Monoclinic MgZnHgCl6 from first principles

This crystal was modelled from MgCd2Cl6 (C2/m) by replacing Cd by Hg, then replacing 50% of the Hg by Zn in an ordered pattern.

Structure relaxed by r2SCAN+D3(BJ) in our DFT code. Relaxed separately: the hybrid HSE06+D3(BJ) (our DFT code) and rVV10 (VASP).

Computing times, on virtual CPUs of a shared AMD EPYC server
Method | k-points | One run
r2SCAN+D3(BJ) (our DFT code) | 7×4×7 | 2.5 min on 1 CPU
rVV10 (VASP) | 7×4×7 | not given
r2SCAN+rVV10 (VASP) | 7×4×7 | not given
LMBJ (VASP) | 7×4×7 | not given
r2SCANh (VASP) | 4×2×4 | not given
HSE06+D3(BJ) (our DFT code) | 4×2×4 | 2 min on 1 CPU
One run is the wall time to compute the 9-atom cell from scratch, at fixed geometry with those k-points, plus any analysis of its bands, orbitals and charges, which differs between methods. Semilocal runs correct the energies, forces and stresses of HSE06+D3(BJ) (our DFT code) for a coarse k-mesh, and a single run's time leaves them out.

Spin-orbit coupling is left out of the properties listed below, though the crystal holds Hg. HSE06+D3(BJ) (our DFT code): In tests on layered crystals, this functional made a layer's own lattice about 1% too small, and put the layers about 3% too close. The HSE06+D3(BJ) k-mesh is coarse, which can put its gap about 0.05 eV off.

The crystal is monoclinic (Cm). Its primitive cell in fractional coordinates:
a, b, c = 3.665, 7.323, 8.095 Å; α, β, γ = 100.85°, 103.08°, 90°
Mg 0.9957 0.9948 0.9913
Cl 0.1584 0.0683 0.3168
Cl 0.8354 0.9023 0.6708
Cl 0.1775 0.5986 0.3549
Cl 0.8404 0.4451 0.6808
Cl 0.4946 0.7589 0.9891
Cl 0.4937 0.2271 0.9874
Zn 0.3365 0.6717 0.673
Hg 0.6679 0.3332 0.3357

At 0 K, r2SCAN+D3(BJ) finds no imaginary vibration at the zone centre. Its r2SCAN+D3(BJ) energy of mixing from MgHg2Cl6 and MgZn2Cl6 in the C2/m structure is +8 meV/atom.

Property | r2SCAN+D3(BJ) | HSE06+D3(BJ) | rVV10
Band gap (eV) | 3.12 | 4.00 | 2.26
Formation energy (eV/atom) | −1.454 | −1.386 | −1.330
Volume per atom (Å³) | 23.07 | 22.59 | 23.50
Bulk modulus (GPa) | n/a | 26 | 26

In r2SCAN+D3(BJ) the gap is indirect; the valence edge is mainly Cl p; the conduction edge is mainly Hg s and Cl p.